MgScPd4Ga2 (R-3m)

The starting structure is a calculated one from the Alexandria database (agm004801599).

r2SCAN: meta-GGA DFT (our DFT code), gave the structure
HSE06: hybrid DFT (our DFT code), at the r2SCAN geometry
PBEsol: plane-wave DFT (our DFT code), relaxed for itself
SevenNet-0: machine-learned potential, relaxed for itself

Computing times, on virtual CPUs of a shared AMD EPYC server
Method | k-points | One run
r2SCAN (our DFT code) | 9×9×9 | 78 s on 1 CPU
r2SCAN (VASP) | 9×9×9 | not given
PBEsol (our DFT code) | 9×9×9 | 52 s on 1 CPU
HSE06 (our DFT code) | 9×9×9 | 35 s on 16 CPUs
SevenNet-0 | n/a | under 1 s on 1 CPU
One run is the wall time to compute the 8-atom cell from scratch, at fixed geometry with those k-points, plus any analysis of its bands, orbitals and charges, which differs between methods.

HSE06 tends to make a metal's bands too wide and its moments too large, so a GGA is often nearer to measurement. The density of states is a broadened average over interpolated bands, and can be 20% or more from the value at the Fermi level itself.

Property | Method and value
Formation energy (eV/atom) | r2SCAN gives −0.800, PBEsol gives −0.796, SevenNet-0 gives −0.790
Volume per atom (Å³) | r2SCAN gives 15.42, PBEsol gives 15.16, SevenNet-0 gives 15.96
Bulk modulus (GPa) | PBEsol gives 141
Density of states at E_F (states/eV per atom) | r2SCAN gives 0.39, HSE06 gives 0.32, PBEsol gives 0.41
Shear modulus (GPa) | PBEsol gives 36
Debye temperature from elasticity (K) | PBEsol gives 275
Highest phonon at Γ (cm⁻¹) | PBEsol gives 288, SevenNet-0 gives 251

It has no band gap in r2SCAN. It has none in HSE06 either.

At 0 K, PBEsol finds no imaginary vibration at the zone centre, though SevenNet-0 finds almost no stiffness against one strain.

data_MgScPd4Ga2
_symmetry_space_group_name_H-M 'R-3m'
_symmetry_Int_Tables_number 166
_cell_length_a 4.447
_cell_length_b 4.447
_cell_length_c 21.614
_cell_angle_alpha 90
_cell_angle_beta 90
_cell_angle_gamma 120
loop_
_atom_site_label
_atom_site_fract_x
_atom_site_fract_y
_atom_site_fract_z
Mg1 0 0 0.5
Sc1 0 0 0
Ga1 0 0 0.2495
Pd1 0 0 0.1254
Pd2 0 0 0.3759